K2MgI4 (I4/mmm)

This crystal was derived from K2MgCl4 (I4/mmm) by replacing Cl by I.

Method
Structure relaxed by r2SCAN in the program VASP. Also run on that structure: the hybrid HSE06@PBE (GPAW). Relaxed separately: PBEsol (Quantum ESPRESSO).

Computing times, on virtual CPUs of a shared server
Method | k-points | One run
r2SCAN (VASP) | 5×5×5 | not given
PBEsol (Quantum ESPRESSO) | 5×5×5 | not given
SCAN (GPAW) | 5×5×5 | 22 min on 4 CPUs
HSE06@PBE (GPAW) | 3×3×3 | 2.5 min on 4 CPUs
One run is the wall time to compute the 7-atom cell from scratch, at fixed geometry with those k-points, plus any analysis of its bands, orbitals and charges, which differs between methods.

A machine-learned potential finds that this structure, once disturbed, distorts and gains at least 18 meV per atom. The HSE06@PBE k-mesh misses a band edge, which was reached by a step of 0.21 eV along the r2SCAN bands. Spin-orbit coupling is left out of the properties listed below, though the crystal holds I. The formation energy's elemental references include the I2 molecule.

Properties
Property | r2SCAN | HSE06@PBE | PBEsol
Band gap (eV) | 3.05 | 3.43 | 2.50
Formation energy (eV/atom) | −1.571 | n/a | −1.420
Volume per atom (Å³) | 42.12 | n/a | 40.64
Bulk modulus (GPa) | n/a | n/a | 15
Harmonic-mean electron mass (m_e) | 0.639 | n/a | 0.655
Harmonic-mean hole mass (m_e) | 1.26 | n/a | 1.16

In r2SCAN the gap is indirect; the valence edge is mainly I p; the conduction edge is mainly Mg s and I p.

Stability
At 0 K, PBEsol finds a vibration that is very soft or unstable.

Structure
The crystal is tetragonal (I4/mmm). Its primitive cell in JSON:
{"lattice_angstrom": [[0.0, -5.786, 0.0], [-5.786, 0.0, 0.0], [2.893, -2.893, -8.8066]], "species": ["Mg", "I", "I", "I", "I", "K", "K"], "fractional": [[0.0, 0.0, 0.0], [0.835, 0.165, 0.3299], [0.165, 0.835, 0.6701], [0.5, 0.0, 0.0], [0.0, 0.5, 0.0], [0.6374, 0.3626, 0.7252], [0.3626, 0.6374, 0.2748]]}